Computed properties of Mg2Cd3S3Te2 (R3m)

The starting structure is that of CdS (F-43m), with 2/5 of the S replaced by Te and 2/5 of the Cd replaced by Mg in one ordered arrangement.

How was it computed?
Our DFT code relaxed the cell in HSE06, with our DFT code's soft PAW datasets, plane waves to 420 eV, Gaussian smearing of 0.02 eV. A copy was also relaxed with r2SCAN (our DFT code) and the machine-learned potential SevenNet-l3i5.

Computing times, on virtual CPUs of a shared AMD EPYC server
Method | k-points | One run
HSE06 (our DFT code) | 7×7×7 | 3.7 min on 16 CPUs
HSE06 (VASP) | 4×4×4 | not given
r2SCAN (our DFT code) | 7×7×7 | 2 min on 2 CPUs
SCAN+rVV10 (VASP) | 7×7×7 | not given
r2SCAN+D3(BJ) (our DFT code) | 7×7×7 | 98 s on 1 CPU
sX-LDA (VASP) | 4×4×4 | not given
SevenNet-l3i5 | n/a | under 1 s on 1 CPU
One run is the wall time to compute the 10-atom cell from scratch, at fixed geometry with those k-points, plus any analysis of its bands, orbitals and charges, which differs between methods. Semilocal runs correct the energies, forces and stresses of HSE06 (VASP) and sX-LDA (VASP) for a coarse k-mesh, and a single run's time leaves them out.

Spin-orbit coupling is left out of the properties listed below, though the crystal holds Te. The formation energy's elemental references include the S8 molecule.

Where are the atoms?
The crystal is trigonal (R3m). Its primitive cell in fractional coordinates:
a, b, c = 4.299, 4.299, 17.83 Å; α, β, γ = 96.92°, 96.92°, 60°
Mg 0.0041 0.0041 0.0122
Mg 0.3958 0.3958 0.1875
S 0.0502 0.0502 0.1507
S 0.8525 0.8525 0.5576
S 0.2483 0.2483 0.745
Cd 0.8047 0.8047 0.4141
Cd 0.2001 0.2001 0.6003
Cd 0.5961 0.5961 0.7884
Te 0.4485 0.4485 0.3454
Te 0.6496 0.6496 0.9488

What does the calculation predict?
Property | HSE06 | r2SCAN | SevenNet-l3i5
Band gap (eV) | 1.02 | 0.64 | n/a
Formation energy (eV/atom) | −0.901 | −0.932 | −0.767
Volume per atom (Å³) | 28.26 | 28.21 | 28.93
Bulk modulus (GPa) | n/a | n/a | 43

In HSE06 the gap is direct; the valence edge is mainly Te p; the conduction edge is mainly Cd s and S s. PBEsol in our DFT code disagrees on the band gap, giving 0.15 eV. Local-orbital WC in the program SIESTA disagrees on the band gap, giving 0.23 eV.

What is known of its stability?
At 0 K, PBEsol in our DFT code finds no imaginary vibration at the zone centre.